Computed properties of In3B2Sb5 (I-4m2)

This crystal was modelled from Al3B2As5 (I-4m2; itself made from AlAs by substitution) by replacing As by Sb, then replacing Al by In.

Structure relaxed by r2SCAN in the program VASP. Relaxed separately: PBEsol (VASP) and the machine-learned potential PET-OMat-S.

Computing times, on virtual CPUs of a shared Intel Xeon server
Method | k-points | One run
r2SCAN (VASP) | 8×8×8 | 2.8 min on 6 CPUs
PBEsol (VASP) | 8×8×8 | 4.3 min on 2 CPUs
r2SCAN+D3(BJ) (VASP) | 8×8×8 | 26 min on 2 CPUs
MVS (VASP) | 8×8×8 | 9.8 min on 2 CPUs
HSE06 (VASP) | 8×8×8 | 1.8 h on 16 CPUs
PET-OMat-S | n/a | under 1 s on 1 CPU
One run is the wall time to compute the 10-atom cell from scratch, at fixed geometry with those k-points, plus any analysis of its bands, orbitals and charges, which differs between methods. HSE06 (VASP) takes its exact exchange from every second k-point along each axis.

The density of states is a broadened average over interpolated bands, and can be 20% or more from the value at the Fermi level itself.

data_In3B2Sb5
_symmetry_space_group_name_H-M 'I-4m2'
_symmetry_Int_Tables_number 119
_cell_length_a 4.209
_cell_length_b 4.209
_cell_length_c 31.182
_cell_angle_alpha 90
_cell_angle_beta 90
_cell_angle_gamma 90
loop_
_atom_site_label
_atom_site_fract_x
_atom_site_fract_y
_atom_site_fract_z
B1 0 0 0.288
In1 0 0 0.1149
In2 0 0 0.5
Sb1 0 0.5 0.1733
Sb2 0.5 0 0.25
Sb3 0.5 0 0.0576

Method | Formation energy (eV/atom) | Volume per atom (Å³) | Bulk modulus (GPa) | Density of states at E_F (states/eV per atom)
r2SCAN | 0.216 | 27.62 | n/a | 0.09
PBEsol | 0.318 | 27.07 | n/a | 0.14
PET-OMat-S | 0.295 | 28.26 | 52 | n/a

It has no band gap in r2SCAN. It has none in HSE06 either.

At 0 K, PET-OMat-S finds no imaginary vibration in a supercell of 40 atoms. In r2SCAN it is unstable against its elements.